Relaxed structures: Zr3CN

One point defect at a time was put into Zr3CN: C-on-N antisite; Zr vacancy; N interstitial. The perfect cell has 30 atoms. Its lattice was held, and the atoms relaxed.

A neutral C-on-N antisite in Zr3CN (R3c), 30-atom cell, relaxed in r2SCAN:
30
Lattice="-5.6982 0 0 2.8491 4.9348 0 0 0 -15.9615" pbc="T T T"
N 0 3.29 -15.853
Zr -3.752 0.035 -14.609
Zr -1.004 1.668 -14.609
Zr -3.792 3.232 -14.609
C 0 0 -13.388
N -2.849 1.645 -13.201
Zr -1.846 0.02 -11.962
Zr -4.757 1.589 -11.962
Zr -1.944 3.325 -11.962
C 0 3.29 -10.735
N 0 0 -10.551
Zr -0.906 1.681 -9.314
Zr 1.846 3.309 -9.314
Zr -0.94 4.879 -9.314
C -2.849 1.645 -8.086
N 0 3.29 -7.902
Zr -1.943 0.037 -6.661
Zr -4.695 1.664 -6.661
Zr -1.91 3.234 -6.661
C 0 0 -5.429
N -2.849 1.645 -5.26
Zr -3.841 0.015 -4.005
Zr -0.941 1.601 -4.005
Zr -3.765 3.319 -4.005
C 0 3.29 -2.751
C 0 0 -2.577
Zr 0.915 1.695 -1.322
Zr -1.839 3.295 -1.322
Zr 0.924 4.88 -1.322
C -2.849 1.645 -0.066

A neutral C-on-N antisite in Zr3CN (R3c), 30-atom cell, relaxed in PBE:
30
Lattice="-5.7052 0 0 2.8526 4.9409 0 0 0 -15.9505" pbc="T T T"
N 0 3.294 -15.84
Zr -3.758 0.035 -14.602
Zr -1.004 1.669 -14.602
Zr -3.796 3.237 -14.602
C 0 0 -13.38
N -2.853 1.647 -13.19
Zr -1.85 0.019 -11.955
Zr -4.764 1.592 -11.955
Zr -1.944 3.329 -11.955
C 0 3.294 -10.728
N 0 0 -10.542
Zr -0.909 1.683 -9.308
Zr 1.85 3.312 -9.308
Zr -0.94 4.887 -9.308
C -2.853 1.647 -8.079
N 0 3.294 -7.894
Zr -1.943 0.037 -6.656
Zr -4.701 1.665 -6.656
Zr -1.913 3.239 -6.656
C 0 0 -5.422
N -2.853 1.647 -5.254
Zr -3.845 0.014 -4.002
Zr -0.942 1.604 -4.002
Zr -3.771 3.323 -4.002
C 0 3.294 -2.749
C 0 0 -2.577
Zr 0.918 1.696 -1.323
Zr -1.843 3.298 -1.323
Zr 0.925 4.888 -1.323
C -2.853 1.647 -0.066

A neutral Zr vacancy in Zr3CN (R3c), 30-atom cell, relaxed in r2SCAN:
29
Lattice="-5.6982 0 0 2.8491 4.9348 0 0 0 -15.9615" pbc="T T T"
N 0.025 3.264 -15.885
Zr -3.728 0.02 -14.621
Zr -0.998 1.663 -14.629
Zr -3.763 3.238 -14.638
C -5.672 0.014 -13.397
N -2.846 1.654 -13.213
Zr -1.826 0.052 -11.968
Zr -4.754 1.62 -11.969
Zr -1.938 3.336 -11.972
C -0.004 3.346 -10.734
N -0.012 0.019 -10.527
Zr -3.771 0.033 -9.374
Zr -0.824 1.757 -9.26
Zr 1.853 3.342 -9.337
C -2.751 1.635 -8.159
N -0.198 3.472 -7.9
Zr -2.076 0.051 -6.661
Zr -2.022 3.216 -6.643
C 2.674 4.786 -5.398
N -2.71 1.657 -5.155
Zr -3.858 0.009 -3.987
Zr -0.896 1.511 -3.959
Zr -3.717 3.226 -3.933
C -0.001 3.294 -2.802
N -2.837 4.868 -2.565
Zr 0.925 1.655 -1.343
Zr -1.825 3.275 -1.326
Zr 0.96 4.856 -1.327
C -2.848 1.62 -0.09

A neutral N interstitial in Zr3CN (R3c), 30-atom cell, relaxed in r2SCAN:
31
Lattice="-5.6982 0 0 2.8491 4.9348 0 0 0 -15.9615" pbc="T T T"
C -2.849 1.645 -15.916
N 0 3.29 -15.863
Zr -3.744 0.028 -14.609
Zr -1.001 1.678 -14.609
Zr -3.802 3.229 -14.609
C 0 0 -13.386
N -2.849 1.645 -13.16
Zr -1.847 0.023 -11.962
Zr -4.755 1.588 -11.962
Zr -1.946 3.324 -11.962
C 0 3.29 -10.739
N 0 0 -10.547
Zr -0.906 1.68 -9.315
Zr 1.847 3.31 -9.315
Zr -0.941 4.88 -9.315
C -2.849 1.645 -8.117
N 0 3.29 -7.894
Zr -1.935 0.043 -6.672
Zr -4.693 1.654 -6.672
Zr -1.919 3.237 -6.672
C 0 0 -5.434
N -2.849 1.645 -5.35
Zr -3.833 0.068 -3.969
Zr -0.991 1.582 -3.969
Zr -3.723 3.286 -3.969
C 0 3.29 -2.765
N -2.849 1.645 -2.657
N 0 0 -2.572
Zr 0.967 1.69 -1.346
Zr -1.869 3.252 -1.346
Zr 0.902 4.927 -1.346

A neutral N interstitial in Zr3CN (R3c), 30-atom cell, relaxed in PBE:
31
Lattice="-5.7052 0 0 2.8526 4.9409 0 0 0 -15.9505" pbc="T T T"
C -2.853 1.647 -15.907
N 0 3.294 -15.852
Zr -3.75 0.029 -14.598
Zr -1.002 1.679 -14.598
Zr -3.805 3.234 -14.598
C 0 0 -13.378
N -2.853 1.647 -13.152
Zr -1.85 0.021 -11.954
Zr -4.762 1.591 -11.954
Zr -1.946 3.328 -11.954
C 0 3.294 -10.731
N 0 0 -10.539
Zr -0.909 1.683 -9.309
Zr 1.85 3.312 -9.309
Zr -0.941 4.887 -9.309
C -2.853 1.647 -8.111
N 0 3.294 -7.887
Zr -1.936 0.043 -6.67
Zr -4.7 1.655 -6.67
Zr -1.922 3.242 -6.67
C 0 0 -5.429
N -2.853 1.647 -5.346
Zr -3.838 0.068 -3.966
Zr -0.993 1.583 -3.966
Zr -3.728 3.29 -3.966
C 0 3.294 -2.765
N -2.853 1.647 -2.652
N 0 0 -2.565
Zr 0.969 1.694 -1.346
Zr -1.87 3.255 -1.346
Zr 0.901 4.933 -1.346
